Relaxed structures: GdCuIn

In GdCuIn, every Cu atom was replaced by Zn or Ag. Each began in the structure of GdCuIn, and the atoms and the lattice relaxed within its symmetry.

GdAgIn (P-62m), held on the lattice of GdCuIn, spin-polarized, relaxed in PBEsol (VASP):
{"group": "P-62m", "cell": {"a": 7.38, "c": 3.95}, "sites": [["Ag", "1a", 0, 0, 0], ["Ag", "2d", "1/3", "2/3", 0.5], ["Gd", "3f", 0, 0.5889, 0], ["In", "3g", 0, 0.2562, 0.5]]}
